Relaxed structures: NaInTe2

In NaInTe2, every In atom was replaced by Al, Sc or Ga. Each began in the structure of NaInTe2, and the atoms and the lattice relaxed within its symmetry.

NaGaTe2 (I4/mcm), held on the lattice of NaInTe2, relaxed in PBEsol (VASP):
{"group": "I4/mcm", "cell": {"a": 8.219, "c": 7.124}, "sites": [["Ga", "4b", 0, 0.5, 0.25], ["Na", "4a", 0, 0, 0.25], ["Te", "8h", 0.1723, 0.3277, 0]]}
